Relaxed structures: IrCo2

Biaxial strain was applied to IrCo2 in the (0001) plane. Positive strain is tensile. Indices refer to the conventional cell of the ordered crystal (P-3m1). On the cubic axes of the simpler crystal in which Co and Ir aren't told apart, (0001) is of the type {111}. The atoms and the rest of the lattice relaxed, so that the only stress is the imposed one.

IrCo2 (P-3m1), +0.8% biaxial strain in the (0001) plane, spin-polarized, relaxed in PBEsol (GPAW):
{"group": "P-3m1", "cell": {"a": 2.618, "c": 6.106}, "sites": [["Co", "2d", "1/3", "2/3", 0.344], ["Ir", "1a", 0, 0, 0]]}

IrCo2 (P-3m1), +1.6% biaxial strain in the (0001) plane, spin-polarized, relaxed in PBEsol (GPAW):
{"group": "P-3m1", "cell": {"a": 2.639, "c": 6.081}, "sites": [["Co", "2d", "1/3", "2/3", 0.344], ["Ir", "1a", 0, 0, 0]]}

IrCo2 (P-3m1), +2.4% biaxial strain in the (0001) plane, spin-polarized, relaxed in PBEsol (GPAW):
{"group": "P-3m1", "cell": {"a": 2.66, "c": 6.057}, "sites": [["Co", "2d", "1/3", "2/3", 0.344], ["Ir", "1a", 0, 0, 0]]}

IrCo2 (P-3m1), +2.4% biaxial strain in the (0001) plane, other dimensions held, spin-polarized, relaxed in PBEsol (GPAW):
{"group": "P-3m1", "cell": {"a": 2.66, "c": 6.13}, "sites": [["Co", "2d", "1/3", "2/3", 0.3437], ["Ir", "1a", 0, 0, 0]]}
